Relaxed structures: Ga5NP4

One point defect at a time was put into Ga5NP4: P vacancy (site 3 of 4); P vacancy (site 4 of 4). The perfect cell has 30 atoms. Its lattice was held, and the atoms relaxed.

A neutral P vacancy (site 3 of 4) in Ga5NP4 (R3m), 30-atom cell, spin-polarized, relaxed in PBE (VASP):
29
Lattice="-5.6682 -3.2726 0 0 -6.5451 0 1.8894 1.0909 15.3896" pbc="T T T"
P -3.79 -4.37 0.852
P 0 -4.349 0.852
P -1.877 -1.098 0.852
Ga -3.968 -4.472 3.223
Ga -0.005 -4.141 3.223
Ga -1.7 -1.206 3.223
P -3.781 -8.727 4.042
P -1.89 -5.456 4.042
Ga -1.889 -5.454 6.44
Ga -3.779 -2.182 6.44
Ga 0.002 -2.181 6.575
N -3.754 -6.558 6.929
N 0.001 -6.518 6.929
N -1.916 -3.288 6.93
Ga -3.769 -6.549 8.918
Ga 0.002 -6.535 8.918
Ga -1.9 -3.279 8.917
P -3.784 -4.367 9.798
P 0 -4.356 9.788
P -1.883 -1.094 9.788
Ga -3.779 -4.363 12.17
Ga 0 -4.363 12.153
Ga -1.889 -1.091 12.153
P -3.778 -8.719 13.012
P -1.883 -5.458 13.012
P -0.006 -2.185 13.013
Ga -1.892 -5.452 15.382
Ga -3.778 -2.185 15.382
Ga 0.004 -2.179 15.382

A neutral P vacancy (site 4 of 4) in Ga5NP4 (R3m), 30-atom cell, relaxed in PBE (VASP):
29
Lattice="-5.6682 -3.2726 0 0 -6.5451 0 1.8894 1.0909 15.3896" pbc="T T T"
Ga -5.624 -9.731 0.013
Ga -1.792 -3.278 0.013
Ga -4.065 -6.71 0.064
P -1.914 -7.589 0.876
P -3.751 -4.408 0.876
Ga 0.016 -4.354 3.001
Ga -1.875 -7.627 3.265
Ga -3.764 -4.356 3.265
P -3.809 -8.693 4.015
P -1.829 -5.42 4.016
P 0.014 -2.225 4.015
Ga -4.034 -8.571 6.4
Ga -1.609 -5.292 6.397
Ga 0.008 -2.48 6.4
N -3.938 -6.637 6.978
N 0.01 -6.357 6.967
N -1.721 -3.358 6.967
Ga -3.816 -6.567 8.934
Ga 0.003 -6.499 8.922
Ga -1.848 -3.293 8.922
P -3.776 -4.357 9.756
P -1.882 -1.092 9.756
P -0.006 -4.367 9.906
Ga -1.894 -7.622 12.133
Ga -3.77 -4.375 12.133
Ga -0.01 -4.369 12.246
P -3.762 -2.176 13.037
P 0.013 -2.17 13.037
P -1.923 -5.474 13.067
